Relaxed structures: Sn3SeTe2

A uniaxial stress strained Sn3SeTe2 along [0001]. Positive strain is tensile. Indices refer to the conventional cell of the ordered crystal (P-3m1). The atoms and the rest of the lattice relaxed, so that the only stress is the imposed one.

Sn3SeTe2 (P-3m1), relaxed in WC (GPAW):
{"group": "P-3m1", "cell": {"a": 4.367, "c": 10.643}, "sites": [["Se", "1a", 0, 0, 0], ["Sn", "1b", 0, 0, 0.5], ["Sn", "2d", "1/3", "2/3", 0.8483], ["Te", "2d", "1/3", "2/3", 0.3257]]}

Sn3SeTe2 (P-3m1), relaxed in LAK (VASP):
{"group": "P-3m1", "cell": {"a": 4.536, "c": 11.091}, "sites": [["Se", "1a", 0, 0, 0], ["Sn", "1b", 0, 0, 0.5], ["Sn", "2d", "1/3", "2/3", 0.8462], ["Te", "2d", "1/3", "2/3", 0.3266]]}

Sn3SeTe2 (P-3m1), -1% uniaxial strain along [0001], relaxed in r2SCAN (VASP):
{"group": "P-3m1", "cell": {"a": 4.441, "c": 10.69}, "sites": [["Se", "1a", 0, 0, 0], ["Sn", "1b", 0, 0, 0.5], ["Sn", "2d", "1/3", "2/3", 0.8481], ["Te", "2d", "1/3", "2/3", 0.3258]]}

Sn3SeTe2 (P-3m1), -1% uniaxial strain along [0001], relaxed in PBEsol (VASP):
{"group": "P-3m1", "cell": {"a": 4.388, "c": 10.549}, "sites": [["Se", "1a", 0, 0, 0], ["Sn", "1b", 0, 0, 0.5], ["Sn", "2d", "1/3", "2/3", 0.8488], ["Te", "2d", "1/3", "2/3", 0.3255]]}

Sn3SeTe2 (P-3m1), -1% uniaxial strain along [0001], relaxed in WC (GPAW):
{"group": "P-3m1", "cell": {"a": 4.382, "c": 10.534}, "sites": [["Se", "1a", 0, 0, 0], ["Sn", "1b", 0, 0, 0.5], ["Sn", "2d", "1/3", "2/3", 0.8486], ["Te", "2d", "1/3", "2/3", 0.3256]]}

Sn3SeTe2 (P-3m1), -1% uniaxial strain along [0001], relaxed in LAK (VASP):
{"group": "P-3m1", "cell": {"a": 4.549, "c": 10.98}, "sites": [["Se", "1a", 0, 0, 0], ["Sn", "1b", 0, 0, 0.5], ["Sn", "2d", "1/3", "2/3", 0.8464], ["Te", "2d", "1/3", "2/3", 0.3266]]}

Sn3SeTe2 (P-3m1), -1% uniaxial strain along [0001], relaxed in AM05 (SIESTA):
{"group": "P-3m1", "cell": {"a": 4.42, "c": 10.646}, "sites": [["Se", "1a", 0, 0, 0], ["Sn", "1b", 0, 0, 0.5], ["Sn", "2d", "1/3", "2/3", 0.8477], ["Te", "2d", "1/3", "2/3", 0.3261]]}

Sn3SeTe2 (P-3m1), -0.5% uniaxial strain along [0001], relaxed in r2SCAN (VASP):
{"group": "P-3m1", "cell": {"a": 4.434, "c": 10.743}, "sites": [["Se", "1a", 0, 0, 0], ["Sn", "1b", 0, 0, 0.5], ["Sn", "2d", "1/3", "2/3", 0.848], ["Te", "2d", "1/3", "2/3", 0.3259]]}

Sn3SeTe2 (P-3m1), -0.5% uniaxial strain along [0001], relaxed in PBEsol (VASP):
{"group": "P-3m1", "cell": {"a": 4.38, "c": 10.602}, "sites": [["Se", "1a", 0, 0, 0], ["Sn", "1b", 0, 0, 0.5], ["Sn", "2d", "1/3", "2/3", 0.8487], ["Te", "2d", "1/3", "2/3", 0.3256]]}

Sn3SeTe2 (P-3m1), -0.5% uniaxial strain along [0001], relaxed in WC (GPAW):
{"group": "P-3m1", "cell": {"a": 4.375, "c": 10.587}, "sites": [["Se", "1a", 0, 0, 0], ["Sn", "1b", 0, 0, 0.5], ["Sn", "2d", "1/3", "2/3", 0.8485], ["Te", "2d", "1/3", "2/3", 0.3256]]}

Sn3SeTe2 (P-3m1), -0.5% uniaxial strain along [0001], relaxed in LAK (VASP):
{"group": "P-3m1", "cell": {"a": 4.543, "c": 11.035}, "sites": [["Se", "1a", 0, 0, 0], ["Sn", "1b", 0, 0, 0.5], ["Sn", "2d", "1/3", "2/3", 0.8463], ["Te", "2d", "1/3", "2/3", 0.3266]]}

Sn3SeTe2 (P-3m1), -0.5% uniaxial strain along [0001], relaxed in AM05 (SIESTA):
{"group": "P-3m1", "cell": {"a": 4.413, "c": 10.7}, "sites": [["Se", "1a", 0, 0, 0], ["Sn", "1b", 0, 0, 0.5], ["Sn", "2d", "1/3", "2/3", 0.8475], ["Te", "2d", "1/3", "2/3", 0.3261]]}

Sn3SeTe2 (P-3m1), +0.5% uniaxial strain along [0001], relaxed in r2SCAN (VASP):
{"group": "P-3m1", "cell": {"a": 4.421, "c": 10.851}, "sites": [["Se", "1a", 0, 0, 0], ["Sn", "1b", 0, 0, 0.5], ["Sn", "2d", "1/3", "2/3", 0.8477], ["Te", "2d", "1/3", "2/3", 0.326]]}

Sn3SeTe2 (P-3m1), +0.5% uniaxial strain along [0001], relaxed in PBEsol (VASP):
{"group": "P-3m1", "cell": {"a": 4.366, "c": 10.709}, "sites": [["Se", "1a", 0, 0, 0], ["Sn", "1b", 0, 0, 0.5], ["Sn", "2d", "1/3", "2/3", 0.8484], ["Te", "2d", "1/3", "2/3", 0.3257]]}

Sn3SeTe2 (P-3m1), +0.5% uniaxial strain along [0001], relaxed in WC (GPAW):
{"group": "P-3m1", "cell": {"a": 4.361, "c": 10.693}, "sites": [["Se", "1a", 0, 0, 0], ["Sn", "1b", 0, 0, 0.5], ["Sn", "2d", "1/3", "2/3", 0.8482], ["Te", "2d", "1/3", "2/3", 0.3258]]}

Sn3SeTe2 (P-3m1), +0.5% uniaxial strain along [0001], relaxed in LAK (VASP):
{"group": "P-3m1", "cell": {"a": 4.53, "c": 11.146}, "sites": [["Se", "1a", 0, 0, 0], ["Sn", "1b", 0, 0, 0.5], ["Sn", "2d", "1/3", "2/3", 0.8461], ["Te", "2d", "1/3", "2/3", 0.3267]]}

Sn3SeTe2 (P-3m1), +0.5% uniaxial strain along [0001], relaxed in AM05 (SIESTA):
{"group": "P-3m1", "cell": {"a": 4.398, "c": 10.808}, "sites": [["Se", "1a", 0, 0, 0], ["Sn", "1b", 0, 0, 0.5], ["Sn", "2d", "1/3", "2/3", 0.8472], ["Te", "2d", "1/3", "2/3", 0.3262]]}

Sn3SeTe2 (P-3m1), +1% uniaxial strain along [0001], relaxed in r2SCAN (VASP):
{"group": "P-3m1", "cell": {"a": 4.414, "c": 10.905}, "sites": [["Se", "1a", 0, 0, 0], ["Sn", "1b", 0, 0, 0.5], ["Sn", "2d", "1/3", "2/3", 0.8476], ["Te", "2d", "1/3", "2/3", 0.3261]]}

Sn3SeTe2 (P-3m1), +1% uniaxial strain along [0001], relaxed in PBEsol (VASP):
{"group": "P-3m1", "cell": {"a": 4.359, "c": 10.762}, "sites": [["Se", "1a", 0, 0, 0], ["Sn", "1b", 0, 0, 0.5], ["Sn", "2d", "1/3", "2/3", 0.8482], ["Te", "2d", "1/3", "2/3", 0.3257]]}

Sn3SeTe2 (P-3m1), +1% uniaxial strain along [0001], relaxed in vdW-DF3-opt2 (Quantum ESPRESSO):
{"group": "P-3m1", "cell": {"a": 4.406, "c": 10.894}, "sites": [["Se", "1a", 0, 0, 0], ["Sn", "1b", 0, 0, 0.5], ["Sn", "2d", "1/3", "2/3", 0.8476], ["Te", "2d", "1/3", "2/3", 0.3261]]}

Sn3SeTe2 (P-3m1), +1% uniaxial strain along [0001], relaxed in WC (GPAW):
{"group": "P-3m1", "cell": {"a": 4.353, "c": 10.747}, "sites": [["Se", "1a", 0, 0, 0], ["Sn", "1b", 0, 0, 0.5], ["Sn", "2d", "1/3", "2/3", 0.8481], ["Te", "2d", "1/3", "2/3", 0.3258]]}

Sn3SeTe2 (P-3m1), +1% uniaxial strain along [0001], relaxed in LAK (VASP):
{"group": "P-3m1", "cell": {"a": 4.524, "c": 11.202}, "sites": [["Se", "1a", 0, 0, 0], ["Sn", "1b", 0, 0, 0.5], ["Sn", "2d", "1/3", "2/3", 0.8461], ["Te", "2d", "1/3", "2/3", 0.3267]]}

Sn3SeTe2 (P-3m1), +1% uniaxial strain along [0001], relaxed in AM05 (SIESTA):
{"group": "P-3m1", "cell": {"a": 4.391, "c": 10.861}, "sites": [["Se", "1a", 0, 0, 0], ["Sn", "1b", 0, 0, 0.5], ["Sn", "2d", "1/3", "2/3", 0.8472], ["Te", "2d", "1/3", "2/3", 0.3263]]}

Sn3SeTe2 (P-3m1), +1% uniaxial strain along [0001], other dimensions held, relaxed in r2SCAN (VASP):
{"group": "P-3m1", "cell": {"a": 4.428, "c": 10.905}, "sites": [["Se", "1a", 0, 0, 0], ["Sn", "1b", 0, 0, 0.5], ["Sn", "2d", "1/3", "2/3", 0.8477], ["Te", "2d", "1/3", "2/3", 0.3261]]}

Sn3SeTe2 (P-3m1), +1% uniaxial strain along [0001], other dimensions held, relaxed in PBEsol (VASP):
{"group": "P-3m1", "cell": {"a": 4.373, "c": 10.762}, "sites": [["Se", "1a", 0, 0, 0], ["Sn", "1b", 0, 0, 0.5], ["Sn", "2d", "1/3", "2/3", 0.8483], ["Te", "2d", "1/3", "2/3", 0.3258]]}

Sn3SeTe2 (P-3m1), +1% uniaxial strain along [0001], other dimensions held, relaxed in WC (GPAW):
{"group": "P-3m1", "cell": {"a": 4.368, "c": 10.747}, "sites": [["Se", "1a", 0, 0, 0], ["Sn", "1b", 0, 0, 0.5], ["Sn", "2d", "1/3", "2/3", 0.8481], ["Te", "2d", "1/3", "2/3", 0.3258]]}

Sn3SeTe2 (P-3m1), +1% uniaxial strain along [0001], other dimensions held, relaxed in LAK (VASP):
{"group": "P-3m1", "cell": {"a": 4.536, "c": 11.202}, "sites": [["Se", "1a", 0, 0, 0], ["Sn", "1b", 0, 0, 0.5], ["Sn", "2d", "1/3", "2/3", 0.8461], ["Te", "2d", "1/3", "2/3", 0.3267]]}

Sn3SeTe2 (P-3m1), +1% uniaxial strain along [0001], other dimensions held, relaxed in AM05 (SIESTA):
{"group": "P-3m1", "cell": {"a": 4.406, "c": 10.861}, "sites": [["Se", "1a", 0, 0, 0], ["Sn", "1b", 0, 0, 0.5], ["Sn", "2d", "1/3", "2/3", 0.8472], ["Te", "2d", "1/3", "2/3", 0.3263]]}
